Orthorhombic CrVIrC2 from first principles

The starting structure is that of V2IrB2 (Pnnm), with the V on one of its sites replaced by Cr, and B replaced by C.

VASP relaxed the atoms and the lattice in PBE, with PBE PAW potentials (C, V_pv, Cr_pv, Ir), a 520 eV cutoff, Gaussian smearing of 0.1 eV and 3×3×10 k-points along the computed cell's own vectors. The spins are collinear and spin–orbit coupling is left out, so no moment has an orbital part. An atom's moment is the part within a sphere round it, so the atoms' moments needn't add up to the cell's. In a test, a search of spin orders like the one below ended with antiparallel spins for three in four known antiferromagnets, and with parallel ones for seven in eight ferromagnets.

Computing times, on virtual CPUs of a shared server
Method | k-points | Work | Runs | Total CPU time
PBE (VASP) | 3×3×10 | 1 cell of 20 atoms, relaxed | 6 | 4.2 h
A total includes any relaxation, mostly from another method's geometry, and further runs for band edges, spin states, other properties or references, whose cells and meshes can differ.

A machine-learned potential finds that the relaxed structure, once disturbed, distorts and gains about 25 meV per atom or more. The atoms moved far, or the cell changed much in shape, as it relaxed. So its bonds may not be those of the starting structure. The PBE formation energy is against the pure elements, each relaxed by the same method, and has no fitted corrections. In a test on known compounds, such values lay typically 0.05 eV per atom from measured enthalpies, and over 0.18 in one case of ten.

The crystal is orthorhombic (Pnnm). Its 20-atom cell in fractional coordinates:
a, b, c = 8.162, 8.963, 2.752 Å; α, β, γ = 90°, 90°, 90°
C 0.1296 0.4488 0.5
C 0.8704 0.5512 0.5
C 0.3704 0.9488 0
C 0.6296 0.0512 0
C 0.1302 0.2901 0.5
C 0.8698 0.7099 0.5
C 0.3698 0.7901 0
C 0.6302 0.2099 0
V 0.5959 0.8833 0.5
V 0.4041 0.1167 0.5
V 0.9041 0.3833 0
V 0.0959 0.6167 0
Cr 0.8062 0.1232 0.5
Cr 0.1938 0.8768 0.5
Cr 0.6938 0.6232 0
Cr 0.3062 0.3768 0
Ir 0.5877 0.3742 0.5
Ir 0.4123 0.6258 0.5
Ir 0.9123 0.8742 0
Ir 0.0877 0.1258 0

Spin moments in μB, in the same order of atoms:
PBE: 0.00 0.00 0.00 0.00 0.00 0.00 0.00 0.00 0.00 0.00 0.00 0.00 0.00 0.00 0.00 0.00 0.00 0.00 0.00 0.00

Net spin moment of the 20-atom cell: PBE gives 0.01 μB
Formation energy: PBE gives 0.185 eV/atom
Volume: PBE gives 10.07 Å³ per atom

In PBE the state given has no atom with a moment of 0.1 μB or more, and no gap or one of under 0.1 eV. Its spins started with sizes of 2.5 μB on V and 3 μB on Cr. The crystal was first relaxed from a start with parallel spins, and two other patterns of signs were then tried at that geometry. The first state is the one given. The nearest other had antiparallel spins that don't cancel, with a net moment of 0.42 μB for this cell, and lay within 1 meV per atom of Cr or V of it, above or below. So small a difference leaves the true order open. The relaxation kept the symmetry of the atoms and their starting spins. Any distortions of under 0.02 Å were then averaged out.

As the formation energy is positive, the crystal is unstable against its elements in this method.